Hexagonal MgCr6Ge6 from first principles

The starting structure is that of MgFe6Ge6 (P6/mmm), with Fe replaced by Cr.

Method
VASP relaxed the atoms and the lattice in PBE, with PBE PAW potentials (Mg, Cr_pv, Ge_d), a 520 eV cutoff, Gaussian smearing of 0.1 eV and 6×6×3 k-points along the computed cell's own vectors. The spins are collinear and spin–orbit coupling is left out, so no moment has an orbital part. An atom's moment is the part within a sphere round it, so the atoms' moments needn't add up to the cell's.

Computing times, on virtual CPUs of a shared server
Method | k-points | Work | Runs | Total CPU time
PBE (VASP) | 6×6×3 | 1 cell of 13 atoms, relaxed | 5 | 3.4 h
A total includes any relaxation, mostly from another method's geometry, and further runs for band edges, spin states, other properties or references, whose cells and meshes can differ.

The PBE formation energy is against the pure elements, each relaxed by the same method, and has no fitted corrections. In a test on known compounds, such values lay typically 0.05 eV per atom from measured enthalpies, and over 0.18 in one case of ten. It doesn't show whether the crystal is stable against other compounds.

Structure
The crystal is hexagonal (P6/mmm). Its 13-atom cell in fractional coordinates:
a, b, c = 5.067, 5.067, 8.259 Å; α, β, γ = 90°, 90°, 120°
Mg 0 0 0
Cr 0 0.5 0.2486
Cr 0.5 0 0.2486
Cr 0.5 0.5 0.2486
Cr 0 0.5 0.7514
Cr 0.5 0 0.7514
Cr 0.5 0.5 0.7514
Ge 0 0 0.3407
Ge 0 0 0.6593
Ge 0.6667 0.3333 0
Ge 0.3333 0.6667 0
Ge 0.6667 0.3333 0.5
Ge 0.3333 0.6667 0.5

Spin moments in μB, in the same order of atoms:
PBE: 0.00 0.02 0.02 0.02 0.02 0.02 0.02 0.00 0.00 0.00 0.00 0.00 0.00

Results
Property | Method and value
Net spin moment of the 13-atom cell | PBE gives 0.13 μB
Formation energy | PBE gives −0.033 eV/atom
Volume | PBE gives 14.12 Å³ per atom

In PBE the state given has no atom with a moment of 0.1 μB or more, and no gap or one of under 0.1 eV. Its spins started with sizes of 3 μB on Cr. The crystal was first relaxed from a start with parallel spins, and two other patterns of signs were then tried at that geometry. Both ended with much the same moments as the first. An order that wasn't tried may lie lower. The relaxation kept the symmetry of the atoms and their starting spins. Any distortions of under 0.02 Å were then averaged out.